Crystal record: NiCu6Al7 (P2/m)

The starting structure is that of AlCu (Pm-3m), with 1/7 of the Cu replaced by Ni in one ordered arrangement.

The geometry is from r2SCAN (our DFT code, 500 eV cutoff) under symmetry constraints. Values from the hybrid HSE06 (our DFT code) and PBEsol (our DFT code) follow a separate relaxation.

Computing times, on virtual CPUs of a shared AMD EPYC server
Method | k-points | One run
r2SCAN (our DFT code) | 5×10×3 | 73 s on 1 CPU
PBEsol (our DFT code) | 5×10×3 | 50 s on 1 CPU
r2SCAN+rVV10 (our DFT code) | 5×10×3 | 43 s on 1 CPU
HSE06 (our DFT code) | 5×10×3 | 74 s on 6 CPUs
One run is the wall time to compute the 14-atom cell from scratch, at fixed geometry with those k-points, plus any analysis of its bands, orbitals and charges, which differs between methods.

The properties listed below are for a state with no moment on Ni. HSE06 tends to make a metal's bands too wide and its moments too large, so a GGA is often nearer to measurement. The density of states is a broadened average over interpolated bands, and can be 20% or more from the value at the Fermi level itself.

data_NiCu6Al7
_symmetry_space_group_name_H-M 'P2/m'
_symmetry_Int_Tables_number 10
_cell_length_a 6.631
_cell_length_b 2.873
_cell_length_c 9.455
_cell_angle_alpha 90
_cell_angle_beta 98.99
_cell_angle_gamma 90
loop_
_atom_site_label
_atom_site_fract_x
_atom_site_fract_y
_atom_site_fract_z
Al1 0.2761 0 0.4316
Al2 0.1448 0 0.7066
Al3 0.4248 0 0.1433
Al4 0 0 0
Ni1 0 0.5 0.5
Cu1 0.1377 0.5 0.2147
Cu2 0.7131 0.5 0.0749
Cu3 0.5615 0.5 0.3583

At 0 K, PBEsol finds no imaginary vibration at the zone centre, though the machine-learned potential MACE-MPA-0 finds almost no stiffness against one strain.

Formation energy (eV/atom): r2SCAN gives −0.270, HSE06 gives −0.263, PBEsol gives −0.258
Volume per atom (Å³): r2SCAN gives 12.71, HSE06 gives 12.99, PBEsol gives 12.69
Bulk modulus (GPa): r2SCAN gives 141, PBEsol gives 137
Density of states within 0.4 eV of E_F (states/eV per atom): r2SCAN gives 0.21, HSE06 gives 0.17, PBEsol gives 0.24

It has no band gap in r2SCAN. It has none in HSE06 either. With 6×14×4 k-points in place of 5×10×3, r2SCAN gives a density of states within 0.4 eV of E_F of 0.23 states/eV per atom. MS-B86bl in the program VASP has no result, as its relaxation didn't settle in 14 steps. The force field EAM has no result, as it relaxes the crystal to another structure.